Relaxed structures: CuAlCl4

The amount of Zn in CuAlCl4 was varied, by putting it in place of one Cu atom in cells of 48 and 30 atoms. In each cell the atoms and the lattice relaxed.

CuAlCl4 (I-4), relaxed in HSE06:
{"group": "I-4", "cell": {"a": 5.788, "c": 9.981}, "sites": [["Al", "2d", 0, 0.5, 0.75], ["Cl", "8g", 0.2071, 0.2729, 0.8715], ["Cu", "2a", 0, 0, 0]]}

CuAlCl4 (I-4), relaxed in r2SCAN:
{"group": "I-4", "cell": {"a": 5.457, "c": 10.025}, "sites": [["Al", "2d", 0, 0.5, 0.75], ["Cl", "8g", 0.2298, 0.2696, 0.8718], ["Cu", "2a", 0, 0, 0]]}

CuAlCl4 (I-4), relaxed in r2SCAN+D3(BJ) (doubtful: it relaxed to a cell whose proportions differ from the given one's by over 8%):
{"group": "I-4", "cell": {"a": 5.298, "c": 10.052}, "sites": [["Al", "2d", 0, 0.5, 0.75], ["Cl", "8g", 0.231, 0.7418, 0.6284], ["Cu", "2a", 0, 0, 0]]}

Zn substituting for Cu in CuAlCl4 (I-4), 12.5% Zn, spin-polarized, relaxed in HSE06:
{"group": "I-4", "cell": {"a": 11.744, "c": 20.025}, "sites": [["Al", "8g", 0.0037, 0.2487, 0.6272], ["Al", "8g", 0.0103, 0.7398, 0.1275], ["Cl", "8g", 0.096, 0.3664, 0.0657], ["Cl", "8g", 0.0965, 0.8633, 0.5655], ["Cl", "8g", 0.1005, 0.3666, 0.5675], ["Cl", "8g", 0.1013, 0.1505, 0.1839], ["Cl", "8g", 0.1104, 0.6567, 0.6906], ["Cl", "8g", 0.1148, 0.6359, 0.1913], ["Cl", "8g", 0.1216, 0.8434, 0.0682], ["Cl", "8g", 0.1219, 0.1496, 0.6853], ["Cu", "2b", 0, 0, 0.5], ["Cu", "4f", 0, 0.5, 0.5021], ["Cu", "8g", 0.2402, 0.2474, 0.2479], ["Zn", "2a", 0, 0, 0]]}

Zn substituting for Cu in CuAlCl4 (I-4), 12.5% Zn, spin-polarized, relaxed in PBEsol:
{"group": "I-4", "cell": {"a": 11.101, "c": 19.814}, "sites": [["Al", "8g", 0.0024, 0.2482, 0.627], ["Al", "8g", 0.0093, 0.7402, 0.1272], ["Cl", "8g", 0.1064, 0.1409, 0.1843], ["Cl", "8g", 0.1067, 0.3687, 0.0642], ["Cl", "8g", 0.1079, 0.867, 0.5644], ["Cl", "8g", 0.1102, 0.3689, 0.5663], ["Cl", "8g", 0.1147, 0.6463, 0.691], ["Cl", "8g", 0.1178, 0.6269, 0.1914], ["Cl", "8g", 0.1232, 0.1386, 0.6864], ["Cl", "8g", 0.1314, 0.8468, 0.0678], ["Cu", "2b", 0, 0, 0.5], ["Cu", "4f", 0, 0.5, 0.502], ["Cu", "8g", 0.2415, 0.249, 0.2477], ["Zn", "2a", 0, 0, 0]]}

Zn substituting for Cu in CuAlCl4 (I-4), 12.5% Zn, spin-polarized, relaxed in r2SCAN:
{"group": "I-4", "cell": {"a": 11.062, "c": 20.105}, "sites": [["Al", "8g", 0.0025, 0.248, 0.6271], ["Al", "8g", 0.0093, 0.7403, 0.127], ["Cl", "8g", 0.1053, 0.14, 0.1837], ["Cl", "8g", 0.1075, 0.3668, 0.0643], ["Cl", "8g", 0.1091, 0.8656, 0.5653], ["Cl", "8g", 0.1122, 0.3667, 0.5671], ["Cl", "8g", 0.1126, 0.6443, 0.6902], ["Cl", "8g", 0.1167, 0.6255, 0.1902], ["Cl", "8g", 0.121, 0.1365, 0.6863], ["Cl", "8g", 0.133, 0.8462, 0.069], ["Cu", "2b", 0, 0, 0.5], ["Cu", "4f", 0, 0.5, 0.5028], ["Cu", "8g", 0.242, 0.2492, 0.2481], ["Zn", "2a", 0, 0, 0]]}

Zn substituting for Cu in CuAlCl4 (I-4), 12.5% Zn, spin-polarized, relaxed in r2SCAN+D3(BJ) (doubtful: it relaxed to a cell whose proportions differ from the given one's by over 8%):
{"group": "I-4", "cell": {"a": 10.711, "c": 20.212}, "sites": [["Al", "8g", 0.0029, 0.2482, 0.6266], ["Al", "8g", 0.0083, 0.7419, 0.1274], ["Cl", "8g", 0.1077, 0.1337, 0.1844], ["Cl", "8g", 0.1116, 0.6361, 0.6892], ["Cl", "8g", 0.1136, 0.3652, 0.0642], ["Cl", "8g", 0.1154, 0.8663, 0.5655], ["Cl", "8g", 0.1176, 0.6207, 0.1893], ["Cl", "8g", 0.1192, 0.3662, 0.5662], ["Cl", "8g", 0.1205, 0.1302, 0.6862], ["Cl", "8g", 0.1382, 0.8502, 0.0708], ["Cu", "2b", 0, 0, 0.5], ["Cu", "4f", 0, 0.5, 0.5023], ["Cu", "8g", 0.2446, 0.2487, 0.2491], ["Zn", "2a", 0, 0, 0]]}

Zn substituting for Cu in CuAlCl4 (I-4), 20% Zn, spin-polarized, relaxed in HSE06:
{"group": "I-4", "cell": {"a": 13.184, "c": 10.138}, "sites": [["Al", "2c", 0, 0.5, 0.25], ["Al", "8g", 0.1079, 0.7934, 0.735], ["Cl", "8g", 0.0247, 0.1669, 0.622], ["Cl", "8g", 0.0281, 0.6315, 0.3707], ["Cl", "8g", 0.0696, 0.6654, 0.8576], ["Cl", "8g", 0.078, 0.1516, 0.1482], ["Cl", "8g", 0.2335, 0.7546, 0.6088], ["Cu", "8g", 0.104, 0.3008, 0.5029], ["Zn", "2a", 0, 0, 0]]}

Zn substituting for Cu in CuAlCl4 (I-4), 20% Zn, spin-polarized, relaxed in PBEsol:
{"group": "I-4", "cell": {"a": 12.451, "c": 10.02}, "sites": [["Al", "2c", 0, 0.5, 0.25], ["Al", "8g", 0.108, 0.7942, 0.7367], ["Cl", "8g", 0.0316, 0.1599, 0.6216], ["Cl", "8g", 0.0358, 0.6375, 0.3737], ["Cl", "8g", 0.0621, 0.661, 0.8629], ["Cl", "8g", 0.0698, 0.159, 0.1467], ["Cl", "8g", 0.2404, 0.7482, 0.6099], ["Cu", "8g", 0.1036, 0.3005, 0.5024], ["Zn", "2a", 0, 0, 0]]}

Zn substituting for Cu in CuAlCl4 (I-4), 20% Zn, spin-polarized, relaxed in r2SCAN:
{"group": "I-4", "cell": {"a": 12.372, "c": 10.181}, "sites": [["Al", "2d", 0, 0.5, 0.75], ["Al", "8g", 0.1079, 0.7948, 0.2625], ["Cl", "8g", 0.0311, 0.1584, 0.3772], ["Cl", "8g", 0.0394, 0.6364, 0.6271], ["Cl", "8g", 0.0598, 0.6632, 0.1362], ["Cl", "8g", 0.0685, 0.1612, 0.8504], ["Cl", "8g", 0.2405, 0.746, 0.3864], ["Cu", "8g", 0.1034, 0.301, 0.4993], ["Zn", "2a", 0, 0, 0]]}

Zn substituting for Cu in CuAlCl4 (I-4), 20% Zn, spin-polarized, relaxed in r2SCAN+D3(BJ) (doubtful: it relaxed to a cell whose proportions differ from the given one's by over 8%):
{"group": "I-4", "cell": {"a": 11.991, "c": 10.214}, "sites": [["Al", "2d", 0, 0.5, 0.75], ["Al", "8g", 0.1075, 0.7951, 0.2615], ["Cl", "8g", 0.0343, 0.1539, 0.3765], ["Cl", "8g", 0.045, 0.6385, 0.6266], ["Cl", "8g", 0.0545, 0.6616, 0.1347], ["Cl", "8g", 0.0647, 0.1651, 0.8499], ["Cl", "8g", 0.2415, 0.2564, 0.1164], ["Cu", "8g", 0.1036, 0.3012, 0.5003], ["Zn", "2a", 0, 0, 0]]}
